Relaxed structures: Cd4HgSSe4

Hydrostatic pressure was applied to Cd4HgSSe4. The atoms and the lattice relaxed at each pressure.

Cd4HgSSe4 (R3m), relaxed in PBE (SIESTA):
{"group": "R3m", "cell": {"a": 4.337, "c": 52.924}, "sites": [["Cd", "3a", 0, 0, 0.3988], ["Cd", "3a", 0, 0, 0.6025], ["Cd", "3a", 0, 0, 0.7998], ["Cd", "3a", 0, 0, 0.9976], ["Hg", "3a", 0, 0, 0.2009], ["S", "3a", 0, 0, 0.6507], ["Se", "3a", 0, 0, 0.0483], ["Se", "3a", 0, 0, 0.2518], ["Se", "3a", 0, 0, 0.4493], ["Se", "3a", 0, 0, 0.8503]]}

Cd4HgSSe4 (R3m), at 2 GPa, relaxed in PBEsol (Quantum ESPRESSO):
{"group": "R3m", "cell": {"a": 4.23, "c": 51.76}, "sites": [["Cd", "3a", 0, 0, 0.3988], ["Cd", "3a", 0, 0, 0.6024], ["Cd", "3a", 0, 0, 0.7996], ["Cd", "3a", 0, 0, 0.9978], ["Hg", "3a", 0, 0, 0.2013], ["S", "3a", 0, 0, 0.6508], ["Se", "3a", 0, 0, 0.0483], ["Se", "3a", 0, 0, 0.2519], ["Se", "3a", 0, 0, 0.4491], ["Se", "3a", 0, 0, 0.85]]}

Cd4HgSSe4 (R3m), at 2 GPa, relaxed in PBE (SIESTA):
{"group": "R3m", "cell": {"a": 4.287, "c": 52.272}, "sites": [["Cd", "3a", 0, 0, 0.0024], ["Cd", "3a", 0, 0, 0.2003], ["Cd", "3a", 0, 0, 0.3974], ["Cd", "3a", 0, 0, 0.6013], ["Hg", "3a", 0, 0, 0.799], ["S", "3a", 0, 0, 0.3491], ["Se", "3a", 0, 0, 0.1498], ["Se", "3a", 0, 0, 0.5508], ["Se", "3a", 0, 0, 0.7481], ["Se", "3a", 0, 0, 0.9518]]}

Cd4HgSSe4 (R3m), at 4 GPa, relaxed in PBEsol (Quantum ESPRESSO):
{"group": "R3m", "cell": {"a": 4.188, "c": 51.251}, "sites": [["Cd", "3a", 0, 0, 0.3988], ["Cd", "3a", 0, 0, 0.6025], ["Cd", "3a", 0, 0, 0.7996], ["Cd", "3a", 0, 0, 0.9977], ["Hg", "3a", 0, 0, 0.2014], ["S", "3a", 0, 0, 0.6509], ["Se", "3a", 0, 0, 0.0482], ["Se", "3a", 0, 0, 0.2519], ["Se", "3a", 0, 0, 0.4491], ["Se", "3a", 0, 0, 0.8499]]}

Cd4HgSSe4 (R3m), at 4 GPa, relaxed in PBE (SIESTA):
{"group": "R3m", "cell": {"a": 4.245, "c": 51.738}, "sites": [["Cd", "3a", 0, 0, 0.3987], ["Cd", "3a", 0, 0, 0.6026], ["Cd", "3a", 0, 0, 0.7996], ["Cd", "3a", 0, 0, 0.9975], ["Hg", "3a", 0, 0, 0.201], ["S", "3a", 0, 0, 0.651], ["Se", "3a", 0, 0, 0.0482], ["Se", "3a", 0, 0, 0.2519], ["Se", "3a", 0, 0, 0.4492], ["Se", "3a", 0, 0, 0.8501]]}

Cd4HgSSe4 (R3m), at 6 GPa, relaxed in PBEsol (Quantum ESPRESSO):
{"group": "R3m", "cell": {"a": 4.152, "c": 50.796}, "sites": [["Cd", "3a", 0, 0, 0.3987], ["Cd", "3a", 0, 0, 0.6026], ["Cd", "3a", 0, 0, 0.7996], ["Cd", "3a", 0, 0, 0.9976], ["Hg", "3a", 0, 0, 0.2014], ["S", "3a", 0, 0, 0.6511], ["Se", "3a", 0, 0, 0.0481], ["Se", "3a", 0, 0, 0.252], ["Se", "3a", 0, 0, 0.449], ["Se", "3a", 0, 0, 0.8499]]}

Cd4HgSSe4 (R3m), at 6 GPa, relaxed in PBE (SIESTA):
{"group": "R3m", "cell": {"a": 4.209, "c": 51.212}, "sites": [["Cd", "3a", 0, 0, 0.3986], ["Cd", "3a", 0, 0, 0.6027], ["Cd", "3a", 0, 0, 0.7995], ["Cd", "3a", 0, 0, 0.9974], ["Hg", "3a", 0, 0, 0.2011], ["S", "3a", 0, 0, 0.6512], ["Se", "3a", 0, 0, 0.0482], ["Se", "3a", 0, 0, 0.2521], ["Se", "3a", 0, 0, 0.4491], ["Se", "3a", 0, 0, 0.8501]]}
